Relaxed structures: VSnS4

In VSnS4, every V atom was replaced by Ti, Nb or W. Each began in the structure of VSnS4, and the atoms and the lattice relaxed within its symmetry.

WSnS4 (P2/m), unstable to distortion according to a learned potential, relaxed in PBE+D3(BJ):
{"group": "P2/m", "cell": {"a": 5.486, "b": 3.433, "c": 6.539, "beta": 92.66}, "sites": [["S", "2m", 0.2548, 0, 0.3525], ["S", "2n", 0.262, 0.5, 0.7988], ["Sn", "1a", 0, 0, 0], ["W", "1f", 0, 0.5, 0.5]]}

NbSnS4 (P2/m), held on the lattice of VSnS4, relaxed in PBE+D3(BJ):
{"group": "P2/m", "cell": {"a": 5.418, "b": 3.437, "c": 6.276, "beta": 90.65}, "sites": [["Nb", "1f", 0, 0.5, 0.5], ["S", "2m", 0.2705, 0, 0.3439], ["S", "2n", 0.2717, 0.5, 0.8148], ["Sn", "1a", 0, 0, 0]]}
